Relaxed structures: Sc4Pd2AgIn

One point defect at a time was put into Sc4Pd2AgIn: Sc vacancy (8-fold site); Sc-on-In antisite. The perfect cell has 32 atoms. Its lattice was held, and the atoms relaxed.

A neutral Sc vacancy (8-fold site) in Sc4Pd2AgIn (R-3m), 32-atom cell, relaxed in r2SCAN:
{"group": "R3m", "cell": {"a": 9.577, "c": 23.531}, "sites": [["Ag", "3a", 0, 0, 0.9596], ["Ag", "9b", 0.1708, 0.3417, 0.3302], ["In", "3a", 0, 0, 0.5044], ["In", "9b", 0.0616, 0.5308, 0.5086], ["Pd", "3a", 0, 0, 0.2512], ["Pd", "3a", 0, 0, 0.7533], ["Pd", "9b", 0.0114, 0.5057, 0.2476], ["Pd", "9b", 0.1674, 0.3348, 0.0881], ["Sc", "3a", 0, 0, 0.1257], ["Sc", "3a", 0, 0, 0.3734], ["Sc", "3a", 0, 0, 0.6304], ["Sc", "9b", 0.0069, 0.5035, 0.1178], ["Sc", "9b", 0.0124, 0.5062, 0.8757], ["Sc", "9b", 0.1694, 0.3389, 0.9644], ["Sc", "9b", 0.1751, 0.3503, 0.7085]]}

A neutral Sc vacancy (8-fold site) in Sc4Pd2AgIn (R-3m), 32-atom cell, relaxed in PBEsol:
{"group": "R3m", "cell": {"a": 9.489, "c": 23.318}, "sites": [["Ag", "3a", 0, 0, 0.0428], ["Ag", "9b", 0.0094, 0.5047, 0.0035], ["In", "3a", 0, 0, 0.4945], ["In", "9b", 0.2032, 0.4063, 0.8231], ["Pd", "3a", 0, 0, 0.2467], ["Pd", "3a", 0, 0, 0.7475], ["Pd", "9b", 0.0023, 0.5012, 0.2462], ["Pd", "9b", 0.1725, 0.3451, 0.086], ["Sc", "3a", 0, 0, 0.3693], ["Sc", "3a", 0, 0, 0.6263], ["Sc", "3a", 0, 0, 0.8745], ["Sc", "9b", 0.0056, 0.5028, 0.3685], ["Sc", "9b", 0.0178, 0.5089, 0.6246], ["Sc", "9b", 0.1709, 0.3417, 0.2157], ["Sc", "9b", 0.1739, 0.3477, 0.4582]]}

A neutral Sc-on-In antisite in Sc4Pd2AgIn (R-3m), 32-atom cell, relaxed in r2SCAN (doubtful: the result may have an error that comes from the set-up or the analysis):
{"group": "R-3m", "cell": {"a": 9.577, "c": 23.531}, "sites": [["Ag", "3a", 0, 0, 0], ["Ag", "9e", 0, 0.5, 0], ["In", "9d", 0, 0.5, 0.5], ["Pd", "6c", 0, 0, 0.2434], ["Pd", "18h", 0.0168, 0.5084, 0.2426], ["Sc", "3b", 0, 0, 0.5], ["Sc", "6c", 0, 0, 0.1202], ["Sc", "6c", 0, 0, 0.3706], ["Sc", "18h", 0.0021, 0.501, 0.8797], ["Sc", "18h", 0.0027, 0.5014, 0.6282]]}

A neutral Sc-on-In antisite in Sc4Pd2AgIn (R-3m), 32-atom cell, relaxed in PBEsol (doubtful: the result may have an error that comes from the set-up or the analysis):
{"group": "R-3m", "cell": {"a": 9.489, "c": 23.318}, "sites": [["Ag", "3a", 0, 0, 0], ["Ag", "9e", 0, 0.5, 0], ["In", "9d", 0, 0.5, 0.5], ["Pd", "6c", 0, 0, 0.2435], ["Pd", "18h", 0.0124, 0.5062, 0.2432], ["Sc", "3b", 0, 0, 0.5], ["Sc", "6c", 0, 0, 0.1203], ["Sc", "6c", 0, 0, 0.371], ["Sc", "18h", 0.0012, 0.5006, 0.8795], ["Sc", "18h", 0.002, 0.501, 0.6281]]}
